Relaxed structures: NiMoO4

In NiMoO4, one O atom in 16 (next to 1 Mo and 2 Ni) was replaced by N or F. All runs used one cell of 24 atoms, in which the atoms and the lattice relaxed.

NiMoO4 (P2/c), spin-polarized, not the ground state, relaxed in HISS:
{"group": "P2/c", "cell": {"a": 4.589, "b": 5.659, "c": 4.832, "beta": 90.7}, "sites": [["Mo", "2f", 0.5, 0.3138, 0.75], ["Ni", "2e", 0, 0.1639, 0.25], ["O", "4g", 0.245, 0.1245, 0.9028], ["O", "4g", 0.2825, 0.3923, 0.4363]]}

N substituting for O (next to 1 Mo and 2 Ni) in NiMoO4 (P2/c), 1 in 16, spin-polarized, not the ground state, relaxed in r2SCAN:
24
Lattice="-4.4989 -0.0298 -4.9 4.5879 0.1415 -4.8635 -4.65 -5.7237 0.0452" pbc="T T T"
Mo -2.395 -3.85 -8.482
Ni 0.124 -0.723 -8.539
N -3.535 -4.965 -7.702
O -3.248 -2.162 -7.662
O -1.284 -3.395 -6.918
O -1.047 -0.61 -6.89
Ni -4.582 -4.79 -6.071
Mo -2.152 -1.759 -6.11
O -3.416 -0.694 -5.349
O 1.122 -0.62 -5.335
O -3.342 -3.465 -5.176
O 1.242 -3.359 -5.168
O -5.73 -2.181 -4.559
O -1.251 -2.169 -4.556
O -5.67 -5.029 -4.425
O -1.15 -4.9 -4.366
Ni 0.014 -0.842 -3.676
Mo -2.434 -3.846 -3.627
O -3.534 -5.003 -2.846
O -3.272 -2.216 -2.796
O -1.318 -3.458 -2.04
O -1.074 -0.671 -1.992
Ni -4.633 -4.815 -1.159
Mo -2.168 -1.822 -1.177

N substituting for O (next to 1 Mo and 2 Ni) in NiMoO4 (P2/c), 1 in 16, spin-polarized, not the ground state, relaxed in PBEsol:
24
Lattice="-4.4299 -0.0128 -4.8841 4.5209 0.0834 -4.8511 -4.5348 -5.629 0.024" pbc="T T T"
Mo -2.282 -3.812 -8.479
Ni 0.125 -0.729 -8.496
N -3.446 -4.917 -7.686
O -3.203 -2.137 -7.659
O -1.207 -3.381 -6.906
O -1.016 -0.621 -6.874
Ni -4.459 -4.752 -6.091
Mo -2.15 -1.774 -6.096
O -3.372 -0.665 -5.316
O 1.099 -0.624 -5.308
O -3.264 -3.425 -5.21
O 1.242 -3.36 -5.196
O -5.536 -4.968 -4.452
O -1.206 -2.153 -4.518
O -5.627 -2.137 -4.519
O -1.069 -4.874 -4.383
Ni 0.016 -0.828 -3.661
Mo -2.324 -3.774 -3.635
O -3.458 -4.933 -2.854
O -3.23 -2.171 -2.795
O -1.243 -3.426 -2.048
O -1.038 -0.664 -1.995
Ni -4.52 -4.759 -1.184
Mo -2.157 -1.815 -1.171

F substituting for O (next to 1 Mo and 2 Ni) in NiMoO4 (P2/c), 1 in 16, spin-polarized, not the ground state, relaxed in r2SCAN:
24
Lattice="-4.5407 0.0045 -4.9501 4.611 -0.0509 -4.8959 -4.5413 -5.6121 -0.0531" pbc="T T T"
Mo -2.006 -3.666 -8.713
Ni 0.027 -0.917 -8.616
F -3.396 -4.96 -7.884
O -3.225 -2.235 -7.723
O -1.185 -3.522 -7.064
O -1.051 -0.733 -6.915
Ni -4.527 -4.779 -6.153
Mo -2.289 -1.802 -6.135
O -3.439 -0.668 -5.381
O 1.124 -0.725 -5.387
O -3.24 -3.461 -5.298
O 1.35 -3.484 -5.264
O -5.759 -2.179 -4.616
O -1.244 -2.218 -4.598
O -1.025 -4.998 -4.496
O -5.605 -4.943 -4.481
Mo -2.194 -3.886 -3.739
Ni 0.031 -0.915 -3.682
O -3.424 -4.949 -2.969
O -3.336 -2.156 -2.865
O -1.256 -3.447 -2.182
O -1.089 -0.711 -1.99
Mo -2.369 -1.802 -1.354
Ni -4.526 -4.747 -1.282

F substituting for O (next to 1 Mo and 2 Ni) in NiMoO4 (P2/c), 1 in 16, spin-polarized, not the ground state, relaxed in PBEsol:
24
Lattice="-4.4839 -0.0002 -4.9347 4.5492 -0.0386 -4.8769 -4.4927 -5.5761 -0.0507" pbc="T T T"
Mo -1.999 -3.612 -8.683
Ni 0.027 -0.888 -8.597
F -3.352 -4.91 -7.841
O -3.211 -2.205 -7.727
O -1.17 -3.492 -7.024
O -1.017 -0.721 -6.901
Ni -4.498 -4.758 -6.12
Mo -2.253 -1.811 -6.123
O -3.406 -0.664 -5.366
O 1.105 -0.73 -5.35
O 1.297 -3.46 -5.255
O -3.224 -3.448 -5.298
O -1.22 -2.193 -4.559
O -5.662 -2.15 -4.592
O -1.009 -4.957 -4.483
O -5.539 -4.914 -4.467
Mo -2.179 -3.831 -3.722
Ni 0.022 -0.88 -3.666
O -3.407 -4.915 -2.949
O -3.302 -2.14 -2.872
O -1.237 -3.437 -2.127
O -1.072 -0.707 -2.001
Ni -4.485 -4.738 -1.279
Mo -2.34 -1.819 -1.345

F substituting for O (next to 1 Mo and 2 Ni) in NiMoO4 (P2/c), 1 in 16, spin-polarized, not the ground state, relaxed in HSE06:
24
Lattice="-4.5912 -0.0137 -4.9732 4.6365 -0.0091 -4.8953 -4.6162 -5.6541 -0.0516" pbc="T T T"
Mo -2.052 -3.622 -8.757
Ni 0.036 -0.89 -8.618
F -3.465 -4.952 -7.911
O -3.271 -2.256 -7.707
O -1.281 -3.527 -7.082
O -1.12 -0.744 -6.932
Ni -4.58 -4.823 -6.183
Mo -2.307 -1.803 -6.148
O -3.462 -0.697 -5.411
O 1.091 -0.711 -5.415
O -3.301 -3.474 -5.288
O 1.343 -3.472 -5.212
O -5.837 -2.203 -4.583
O -1.3 -2.234 -4.649
O -5.713 -4.954 -4.469
O -1.108 -4.976 -4.475
Mo -2.31 -3.906 -3.749
Ni 0.051 -0.943 -3.713
O -3.492 -4.967 -2.974
O -3.375 -2.188 -2.904
O -1.339 -3.46 -2.225
O -1.084 -0.729 -1.969
Mo -2.356 -1.818 -1.399
Ni -4.616 -4.771 -1.269
